Computed properties of Y4AlGaN6 (Cm)

This crystal was built from In2AlN3 (Cm; itself made from InN by substitution) by replacing 50% of the Al by Ga in an ordered pattern, then replacing In by Y.

The geometry is from r2SCAN (our DFT code, 500 eV cutoff) under symmetry constraints. Single-point runs followed with the hybrid HSE03 (our DFT code). Values from PBE (our DFT code) follow a separate relaxation.

Computing times, on virtual CPUs of a shared Intel Xeon (Granite Rapids) server
Method | k-points | One run
r2SCAN (our DFT code) | 8×8×3 | 2.3 min on 2 CPUs
r2SCAN (VASP) | 8×8×3 | not given
PBE (our DFT code) | 8×8×3 | 2.9 min on 1 CPU
LAK (VASP) | 8×8×3 | not given
HSE03 (our DFT code) | 4×4×2 | 3.5 min on 2 CPUs
One run is the wall time to compute the 12-atom cell from scratch, at fixed geometry with those k-points, plus any analysis of its bands, orbitals and charges, which differs between methods.

data_Y4AlGaN6
_symmetry_space_group_name_H-M 'Cm'
_symmetry_Int_Tables_number 8
_cell_length_a 12.585
_cell_length_b 3.599
_cell_length_c 8.261
_cell_angle_alpha 90
_cell_angle_beta 100.4
_cell_angle_gamma 90
loop_
_atom_site_label
_atom_site_fract_x
_atom_site_fract_y
_atom_site_fract_z
N1 0.115 0 0.1934
N2 0.7614 0 0.8779
N3 0.5123 0 0.8828
N4 0.0875 0 0.6113
N5 0.8237 0 0.5097
N6 0.4175 0 0.2069
Ga1 0.621 0 0.7382
Al1 0.5436 0 0.112
Y1 0.2577 0 0.0345
Y2 0.9199 0 0.7725
Y3 0.2237 0 0.4563
Y4 0.9567 0 0.3646

At 0 K, the machine-learned potential SevenNet-l3i5 finds no imaginary vibration in a supercell of 48 atoms.

Band gap (eV): r2SCAN gives 2.13, HSE03 gives 2.61, PBE gives 1.73
Formation energy (eV/atom): r2SCAN gives −1.456, PBE gives −1.224
Volume per atom (Å³): r2SCAN gives 15.33, PBE gives 15.57
Harmonic-mean electron mass (m_e): r2SCAN gives 0.307, PBE gives 0.293

In r2SCAN the gap is indirect; the valence edge is mainly N p.